Relaxed structures: BaMg5Al2

The amount of Sr in BaMg5Al2 was varied, by putting it in place of one Ba atom in cells of 64 and 32 atoms. In each cell the atoms and the lattice relaxed.

BaMg5Al2 (Immm), relaxed in PBEsol (our DFT code):
{"group": "Immm", "cell": {"a": 4.53, "b": 8.289, "c": 10.917}, "sites": [["Al", "4j", 0, 0.5, 0.2542], ["Ba", "2a", 0, 0, 0], ["Mg", "2d", 0, 0.5, 0], ["Mg", "8l", 0, 0.1823, 0.3468]]}

BaMg5Al2 (Immm), relaxed in SOGGA (VASP):
{"group": "Immm", "cell": {"a": 4.513, "b": 8.286, "c": 10.895}, "sites": [["Al", "4j", 0, 0.5, 0.2549], ["Ba", "2a", 0, 0, 0], ["Mg", "2d", 0, 0.5, 0], ["Mg", "8l", 0, 0.1823, 0.3469]]}

BaMg5Al2 (Immm), relaxed in HSEsol (our DFT code):
{"group": "Immm", "cell": {"a": 4.546, "b": 8.29, "c": 10.948}, "sites": [["Al", "4j", 0, 0.5, 0.253], ["Ba", "2a", 0, 0, 0], ["Mg", "2d", 0, 0.5, 0], ["Mg", "8l", 0, 0.1818, 0.3455]]}

Sr substituting for Ba in BaMg5Al2 (Immm), 12.5% Sr, relaxed in r2SCAN (our DFT code):
{"group": "Fmmm", "cell": {"a": 16.682, "b": 18.309, "c": 21.923}, "sites": [["Al", "16j", 0.25, 0.25, 0.1262], ["Al", "16m", 0, 0.1239, 0.1224], ["Al", "16m", 0, 0.1249, 0.3761], ["Al", "16n", 0.2493, 0, 0.3735], ["Ba", "4b", 0, 0, 0.5], ["Ba", "8h", 0, 0.2493, 0], ["Ba", "16k", 0.25, 0.1251, 0.25], ["Mg", "8e", 0.25, 0.25, 0], ["Mg", "8g", 0.2498, 0, 0], ["Mg", "16m", 0, 0.1248, 0.2494], ["Mg", "16n", 0.0904, 0, 0.3279], ["Mg", "16n", 0.0908, 0, 0.1712], ["Mg", "32p", 0.0905, 0.2497, 0.1714], ["Mg", "32p", 0.1594, 0.125, 0.422], ["Mg", "32p", 0.1594, 0.1241, 0.0776], ["Sr", "4a", 0, 0, 0]]}

Sr substituting for Ba in BaMg5Al2 (Immm), 12.5% Sr, relaxed in PBEsol (our DFT code):
{"group": "Fmmm", "cell": {"a": 16.637, "b": 18.117, "c": 21.695}, "sites": [["Al", "16j", 0.25, 0.25, 0.1275], ["Al", "16m", 0, 0.1239, 0.1213], ["Al", "16m", 0, 0.125, 0.3775], ["Al", "16n", 0.2494, 0, 0.3722], ["Ba", "4b", 0, 0, 0.5], ["Ba", "8h", 0, 0.2492, 0], ["Ba", "16k", 0.25, 0.1251, 0.25], ["Mg", "8e", 0.25, 0.25, 0], ["Mg", "8g", 0.2498, 0, 0.5], ["Mg", "16m", 0, 0.1248, 0.2495], ["Mg", "16n", 0.091, 0, 0.3271], ["Mg", "16n", 0.0914, 0, 0.1725], ["Mg", "32p", 0.091, 0.2497, 0.1723], ["Mg", "32p", 0.1588, 0.125, 0.4228], ["Mg", "32p", 0.159, 0.1242, 0.0769], ["Sr", "4a", 0, 0, 0]]}

Sr substituting for Ba in BaMg5Al2 (Immm), 12.5% Sr, relaxed in SOGGA (VASP):
{"group": "Fmmm", "cell": {"a": 16.629, "b": 18.056, "c": 21.649}, "sites": [["Al", "16j", 0.25, 0.25, 0.1279], ["Al", "16m", 0, 0.1239, 0.121], ["Al", "16m", 0, 0.125, 0.3779], ["Al", "16n", 0.2494, 0, 0.3718], ["Ba", "4b", 0, 0, 0.5], ["Ba", "8h", 0, 0.2492, 0], ["Ba", "16k", 0.25, 0.1251, 0.25], ["Mg", "8e", 0.25, 0.25, 0], ["Mg", "8g", 0.2497, 0, 0.5], ["Mg", "16m", 0, 0.1248, 0.2496], ["Mg", "16n", 0.091, 0, 0.3271], ["Mg", "16n", 0.0914, 0, 0.1726], ["Mg", "32p", 0.091, 0.2497, 0.1724], ["Mg", "32p", 0.1588, 0.125, 0.4229], ["Mg", "32p", 0.159, 0.1243, 0.0769], ["Sr", "4a", 0, 0, 0]]}

Sr substituting for Ba in BaMg5Al2 (Immm), 12.5% Sr, relaxed in HSEsol (our DFT code):
{"group": "Fmmm", "cell": {"a": 16.643, "b": 18.183, "c": 21.751}, "sites": [["Al", "16j", 0.25, 0.25, 0.1268], ["Al", "16m", 0, 0.1239, 0.1219], ["Al", "16m", 0, 0.1249, 0.3768], ["Al", "16n", 0.2494, 0, 0.3729], ["Ba", "4b", 0, 0, 0.5], ["Ba", "8h", 0, 0.2492, 0], ["Ba", "16k", 0.25, 0.1251, 0.25], ["Mg", "8e", 0.25, 0.25, 0], ["Mg", "8g", 0.2499, 0, 0.5], ["Mg", "16m", 0, 0.1248, 0.2495], ["Mg", "16n", 0.0908, 0, 0.3279], ["Mg", "16n", 0.0912, 0, 0.1716], ["Mg", "32p", 0.0908, 0.2497, 0.1716], ["Mg", "32p", 0.159, 0.125, 0.4221], ["Mg", "32p", 0.1592, 0.1242, 0.0776], ["Sr", "4a", 0, 0, 0]]}

Sr substituting for Ba in BaMg5Al2 (Immm), 12.5% Sr, relaxed in HSE06 (our DFT code):
{"group": "Fmmm", "cell": {"a": 16.721, "b": 18.319, "c": 21.907}, "sites": [["Al", "16j", 0.25, 0.25, 0.1263], ["Al", "16m", 0, 0.1239, 0.1224], ["Al", "16m", 0, 0.1249, 0.3763], ["Al", "16n", 0.2494, 0, 0.3734], ["Ba", "4b", 0, 0, 0.5], ["Ba", "8h", 0, 0.2492, 0], ["Ba", "16k", 0.25, 0.1251, 0.25], ["Mg", "8e", 0.25, 0.25, 0], ["Mg", "8g", 0.25, 0, 0], ["Mg", "16m", 0, 0.1248, 0.2495], ["Mg", "16n", 0.0907, 0, 0.328], ["Mg", "16n", 0.0911, 0, 0.1714], ["Mg", "32p", 0.0907, 0.2497, 0.1714], ["Mg", "32p", 0.1591, 0.125, 0.422], ["Mg", "32p", 0.1592, 0.1242, 0.0777], ["Sr", "4a", 0, 0, 0]]}

Sr substituting for Ba in BaMg5Al2 (Immm), 25% Sr, relaxed in r2SCAN (our DFT code):
{"group": "Fmmm", "cell": {"a": 9.154, "b": 16.65, "c": 21.839}, "sites": [["Al", "16m", 0, 0.249, 0.3735], ["Al", "16n", 0.2475, 0, 0.1225], ["Ba", "4b", 0, 0, 0.5], ["Ba", "8f", 0.25, 0.25, 0.25], ["Mg", "8d", 0.25, 0, 0.25], ["Mg", "8h", 0, 0.2499, 0], ["Mg", "16m", 0, 0.09, 0.3288], ["Mg", "16m", 0, 0.0907, 0.1718], ["Mg", "32p", 0.2479, 0.1595, 0.0773], ["Sr", "4a", 0, 0, 0]]}

Sr substituting for Ba in BaMg5Al2 (Immm), 25% Sr, relaxed in PBEsol (our DFT code):
{"group": "Fmmm", "cell": {"a": 9.068, "b": 16.597, "c": 21.613}, "sites": [["Al", "16m", 0, 0.2492, 0.3724], ["Al", "16n", 0.2474, 0, 0.1215], ["Ba", "4b", 0, 0, 0.5], ["Ba", "8f", 0.25, 0.25, 0.25], ["Mg", "8d", 0.25, 0, 0.25], ["Mg", "8h", 0, 0.2494, 0.5], ["Mg", "16m", 0, 0.0905, 0.328], ["Mg", "16m", 0, 0.0913, 0.173], ["Mg", "32p", 0.248, 0.159, 0.0766], ["Sr", "4a", 0, 0, 0]]}

Sr substituting for Ba in BaMg5Al2 (Immm), 25% Sr, relaxed in SOGGA (VASP):
{"group": "Fmmm", "cell": {"a": 9.041, "b": 16.588, "c": 21.568}, "sites": [["Al", "16m", 0, 0.2492, 0.372], ["Al", "16n", 0.2474, 0, 0.1212], ["Ba", "4b", 0, 0, 0.5], ["Ba", "8f", 0.25, 0.25, 0.25], ["Mg", "8d", 0.25, 0, 0.25], ["Mg", "8h", 0, 0.2493, 0.5], ["Mg", "16m", 0, 0.0905, 0.328], ["Mg", "16m", 0, 0.0913, 0.1731], ["Mg", "32p", 0.248, 0.1591, 0.0767], ["Sr", "4a", 0, 0, 0]]}

Sr substituting for Ba in BaMg5Al2 (Immm), 25% Sr, relaxed in HSEsol (our DFT code):
{"group": "Fmmm", "cell": {"a": 9.102, "b": 16.598, "c": 21.659}, "sites": [["Al", "16m", 0, 0.2491, 0.3729], ["Al", "16n", 0.2475, 0, 0.122], ["Ba", "4b", 0, 0, 0.5], ["Ba", "8f", 0.25, 0.25, 0.25], ["Mg", "8d", 0.25, 0, 0.25], ["Mg", "8h", 0, 0.2497, 0.5], ["Mg", "16m", 0, 0.0903, 0.3287], ["Mg", "16m", 0, 0.0911, 0.1722], ["Mg", "32p", 0.248, 0.1593, 0.0774], ["Sr", "4a", 0, 0, 0]]}

Sr substituting for Ba in BaMg5Al2 (Immm), 25% Sr, relaxed in HSE06 (our DFT code):
{"group": "Fmmm", "cell": {"a": 9.163, "b": 16.684, "c": 21.821}, "sites": [["Al", "16m", 0, 0.2491, 0.3734], ["Al", "16n", 0.2476, 0, 0.1224], ["Ba", "4b", 0, 0, 0.5], ["Ba", "8f", 0.25, 0.25, 0.25], ["Mg", "8d", 0.25, 0, 0.25], ["Mg", "8h", 0, 0.2498, 0.5], ["Mg", "16m", 0, 0.0903, 0.3289], ["Mg", "16m", 0, 0.091, 0.1719], ["Mg", "32p", 0.248, 0.1593, 0.0775], ["Sr", "4a", 0, 0, 0]]}
